Relaxed structures: LaYTi2O6

In LaYTi2O6, every Y atom was replaced by Er, Yb or Lu. Each began in the structure of LaYTi2O6, and the atoms and the lattice relaxed within its symmetry.

LaYTi2O6 (P4/mmm), unstable to distortion according to a learned potential, relaxed in PBE (VASP):
{"group": "P4/mmm", "cell": {"a": 3.922, "c": 7.832}, "sites": [["La", "1b", 0, 0, 0.5], ["O", "1c", 0.5, 0.5, 0], ["O", "1d", 0.5, 0.5, 0.5], ["O", "4i", 0, 0.5, 0.2419], ["Ti", "2h", 0.5, 0.5, 0.2464], ["Y", "1a", 0, 0, 0]]}
